Relaxed structures: Li2Au5

Films of Li2Au5 were cut with (100) or (110) faces. Each has the bulk's composition, and bare surfaces. Indices refer to the conventional cell of the ordered crystal (C2/m). On the cubic axes of the simpler crystal in which Li and Au aren't told apart, (100) is of the type {221} and (110) is of the type {951}. The in-plane lattice was held at the bulk's, and all atoms relaxed.

The (110) surface of Li2Au5 (C2/m), 8.0 Å film, relaxed in PBEsol (GPAW):
21
Lattice="8.626 0 0 -0.4816 4.9168 0 0 0 20.6156" pbc="T T F"
Au 1.432 4.592 6.66
Li 0.594 2.038 6.991
Au 5.324 3.189 7.002
Au 4.439 0.62 7.603
Li 7.564 4.406 7.8
Au 2.867 2.96 8.34
Au 7.001 1.788 8.695
Au 1.692 0.552 9.212
Au 5.452 4.184 9.608
Li 0.514 2.859 9.865
Au 4.313 1.589 10.308
Li 8.112 0.319 10.751
Au 2.692 3.912 11.008
Au 6.934 2.626 11.403
Au 1.625 1.391 11.921
Au 5.759 0.218 12.276
Li 0.581 3.69 12.816
Au 4.187 2.559 13.013
Li 8.032 1.141 13.624
Au 2.821 4.907 13.614
Au 6.713 3.503 13.956
